Tetragonal NbRu5CuAl5 from first principles

NbRu5CuAl5 was built from NbRu5NiAl5 (I-4m2; itself made from RuAl by substitution) by replacing Ni by Cu.

The DFT code relaxed the cell in r2SCAN, with the DFT code's soft PAW datasets, plane waves to 500 eV, Gaussian smearing of 0.1 eV. A copy was also relaxed with the hybrid HSEsol+SOC and PBEsol.

Computing times, on virtual CPUs of a shared AMD EPYC server
Method | k-points | One run
r2SCAN | 7×7×7 | 77 s on 1 CPU
PBEsol | 7×7×7 | 51 s on 1 CPU
r2SCAN+rVV10 | 7×7×7 | 2.4 min on 2 CPUs
HSEsol+SOC | 7×7×7 | 12 min on 16 CPUs
One run is the wall time to compute the 12-atom cell from scratch, at fixed geometry with those k-points, plus any analysis of its bands, orbitals and charges, which differs between methods.

HSEsol+SOC tends to make a metal's bands too wide and its moments too large, so a GGA is often nearer to measurement. HSEsol is HSE06's screened hybrid on PBEsol in place of PBE. The density of states is a broadened average over interpolated bands, and can be 20% or more from the value at the Fermi level itself.

The crystal is tetragonal (I-4m2). Its primitive cell in POSCAR format:
NbRu5CuAl5
1.0
0 -4.2677 0
-4.2677 0 0
2.1338 -2.1338 -8.9968
Al Cu Nb Ru
5 1 1 5
Direct
0 0 0
0.6669 0.3331 0.6662
0.8349 0.1651 0.3301
0.1651 0.8349 0.6699
0.3331 0.6669 0.3338
0.25 0.25 0.5
0.5 0.5 0
0.5862 0.9138 0.8275
0.0879 0.4121 0.8243
0.4121 0.0879 0.1757
0.75 0.75 0.5
0.9138 0.5862 0.1725

At 0 K, PBEsol finds no imaginary vibration at the zone centre.

Formation energy (eV/atom): r2SCAN gives −0.689, PBEsol gives −0.604
Volume per atom (Å³): r2SCAN gives 13.65, HSEsol+SOC gives 13.31, PBEsol gives 13.53
Bulk modulus (GPa): r2SCAN gives 211, PBEsol gives 211
Density of states within 0.4 eV of E_F (states/eV per atom): r2SCAN gives 0.36, HSEsol+SOC gives 0.24, PBEsol gives 0.39
Shear modulus (GPa): r2SCAN gives 112, PBEsol gives 107

It has no band gap in r2SCAN, and the states at the Fermi level are mainly Ru d. It has none in HSEsol+SOC either. The machine-learned potential SevenNet-l3i5 disagrees on the shear modulus, giving 62 GPa.